Ti4PdPtNi2Si4 (Pm)

This crystal was built from Ti2PtNiSi2 (Pmc21; itself made from TiNiSi by substitution) by replacing 50% of the Pt by Pd in an ordered pattern.

How was it computed?
The geometry is from PBE (VASP, 450 eV cutoff) under symmetry constraints. Values from the machine-learned potential MACE-MPA-0 follow a separate relaxation.

Computing times, on virtual CPUs of a shared server
Method | k-points | One run
PBE (VASP) | 9×5×5 | 4 min on 2 CPUs
revTPSS (VASP) | 9×5×5 | 3.5 min on 8 CPUs
MACE-MPA-0 | n/a | under 1 s on 1 CPU
One run is the wall time to compute the 12-atom cell from scratch, at fixed geometry with those k-points, plus any analysis of its bands, orbitals and charges, which differs between methods.

The density of states is a broadened average over interpolated bands, and can be 20% or more from the value at the Fermi level itself. The properties listed below are for a state with no moment on Ni.

Where are the atoms?
data_Ti4PdPtNi2Si4
_symmetry_space_group_name_H-M 'Pm'
_symmetry_Int_Tables_number 6
_cell_length_a 6.274
_cell_length_b 3.724
_cell_length_c 7.238
_cell_angle_alpha 90
_cell_angle_beta 90.09
_cell_angle_gamma 90
loop_
_atom_site_label
_atom_site_fract_x
_atom_site_fract_y
_atom_site_fract_z
Si1 0.7599 0 0.8627
Si2 0.2399 0.5 0.6138
Si3 0.2601 0 0.1356
Si4 0.7406 0.5 0.3872
Ti1 0.0271 0 0.4311
Ti2 0.9721 0.5 0.078
Ti3 0.5249 0 0.5673
Ti4 0.4738 0.5 0.9242
Ni1 0.8562 0.5 0.6908
Ni2 0.3565 0.5 0.3094
Pd1 0.1439 0 0.8131
Pt1 0.645 0 0.1868

What is known of its stability?
At 0 K, MACE-MPA-0 finds no imaginary vibration in a supercell of 48 atoms.

What does the calculation predict?
Method | Formation energy (eV/atom) | Volume per atom (Å³) | Bulk modulus (GPa) | Density of states within 0.4 eV of E_F (states/eV per atom)
PBE | −0.886 | 14.09 | n/a | 0.51
MACE-MPA-0 | −0.880 | 14.12 | 167 | n/a

It has no band gap in PBE, and the states at the Fermi level are mainly Ti d.